Mg3CdSnSiO8 (R3m)

This crystal was modelled from Mg4SnSiO8 (F-43m; itself made from Mg2SiO4 by substitution) by replacing 25% of the Mg by Cd in an ordered pattern.

Method
Structure relaxed by PBEsol in a DFT program. Relaxed separately: the machine-learned potential SevenNet-0 and r2SCAN.

Computing times, on virtual CPUs of a shared Intel Xeon (Granite Rapids) server
Method | k-points | One run
PBEsol | 6×6×6 | 1.8 min on 1 CPU
r2SCAN | 6×6×6 | 52 s on 1 CPU
SevenNet-0 | n/a | under 1 s on 1 CPU
One run is the wall time to compute the 14-atom cell from scratch, at fixed geometry with those k-points, plus any analysis of its bands, orbitals and charges, which differs between methods.

Structure
The crystal is trigonal (R3m). Its primitive cell in fractional coordinates:
a, b, c = 5.999, 5.999, 5.999 Å; α, β, γ = 60.71°, 60.71°, 60.71°
O 0.1309 0.1309 0.1309
O 0.6023 0.1229 0.1229
O 0.1229 0.1229 0.6023
O 0.1229 0.6023 0.1229
O 0.6357 0.6357 0.6357
O 0.0931 0.6449 0.6449
O 0.6449 0.6449 0.0931
O 0.6449 0.0931 0.6449
Cd 0.3798 0.3798 0.3798
Mg 0.8799 0.3722 0.3722
Mg 0.3722 0.3722 0.8799
Mg 0.3722 0.8799 0.3722
Si 0.7521 0.7521 0.7521
Sn 0.9965 0.9965 0.9965

Properties
Property | PBEsol | SevenNet-0 | r2SCAN
Band gap (eV) | 1.86 | n/a | 2.61
Formation energy (eV/atom) | −2.251 | −2.219 | −2.420
Volume per atom (Å³) | 11.08 | 11.44 | 11.06
Bulk modulus (GPa) | n/a | 136 | n/a
Harmonic-mean electron mass (m_e) | 0.292 | n/a | n/a

In PBEsol the gap is nearly direct; the valence edge is mainly O p.

Stability
At 0 K, SevenNet-0 finds no imaginary vibration at the zone centre. Its PBEsol energy of mixing from Mg4SnSiO8 and Cd4SnSiO8 in the F-43m structure is +29 meV/atom.